Relaxed structures: GeSb2Se2Te2

In GeSb2Se2Te2, one Sb atom in 8 (site 2 of 2) was replaced by Zn, Sn or Bi. All runs used one cell of 28 atoms, in which the atoms and the lattice relaxed.

Zn substituting for Sb (site 2 of 2) in GeSb2Se2Te2 (R3m), 1 in 8, relaxed in rev-vdW-DF2 (VASP):
{"group": "R3m", "cell": {"a": 8.236, "c": 40.203}, "sites": [["Ge", "3a", 0, 0, 0.0715], ["Ge", "9b", 0.0012, 0.5006, 0.0719], ["Sb", "3a", 0, 0, 0.9229], ["Sb", "9b", 0.002, 0.501, 0.9325], ["Sb", "9b", 0.0041, 0.502, 0.4968], ["Se", "3a", 0, 0, 0.6373], ["Se", "3a", 0, 0, 0.7898], ["Se", "9b", 0.0036, 0.5018, 0.6346], ["Se", "9b", 0.1685, 0.337, 0.1247], ["Te", "3a", 0, 0, 0.2132], ["Te", "3a", 0, 0, 0.3683], ["Te", "9b", 0.0148, 0.5074, 0.2112], ["Te", "9b", 0.1671, 0.3342, 0.7017], ["Zn", "3a", 0, 0, 0.4771]]}

Sn substituting for Sb (site 2 of 2) in GeSb2Se2Te2 (R3m), 1 in 8, relaxed in rev-vdW-DF2 (VASP):
{"group": "R3m", "cell": {"a": 8.29, "c": 39.998}, "sites": [["Ge", "3a", 0, 0, 0.9284], ["Ge", "9b", 0.0009, 0.5005, 0.9291], ["Sb", "3a", 0, 0, 0.0721], ["Sb", "9b", 0.0012, 0.5006, 0.5057], ["Sb", "9b", 0.1673, 0.3345, 0.4016], ["Se", "3a", 0, 0, 0.2113], ["Se", "3a", 0, 0, 0.3637], ["Se", "9b", 0.0013, 0.5007, 0.3645], ["Se", "9b", 0.1699, 0.3398, 0.5449], ["Sn", "3a", 0, 0, 0.5068], ["Te", "3a", 0, 0, 0.6321], ["Te", "3a", 0, 0, 0.7881], ["Te", "9b", 0.0001, 0.5001, 0.6326], ["Te", "9b", 0.1668, 0.3337, 0.1209]]}

Bi substituting for Sb (site 2 of 2) in GeSb2Se2Te2 (R3m), 1 in 8, relaxed in rev-vdW-DF2 (VASP):
{"group": "R3m", "cell": {"a": 8.346, "c": 39.932}, "sites": [["Bi", "3a", 0, 0, 0.5046], ["Ge", "3a", 0, 0, 0.9293], ["Ge", "9b", 0.0014, 0.5007, 0.9289], ["Sb", "3a", 0, 0, 0.067], ["Sb", "9b", 0.0006, 0.5003, 0.0695], ["Sb", "9b", 0.0015, 0.5007, 0.5062], ["Se", "3a", 0, 0, 0.211], ["Se", "3a", 0, 0, 0.3653], ["Se", "9b", 0.0016, 0.5008, 0.3645], ["Se", "9b", 0.1703, 0.3407, 0.5447], ["Te", "3a", 0, 0, 0.6319], ["Te", "3a", 0, 0, 0.7886], ["Te", "9b", 0.0049, 0.5025, 0.7876], ["Te", "9b", 0.1673, 0.3346, 0.9659]]}
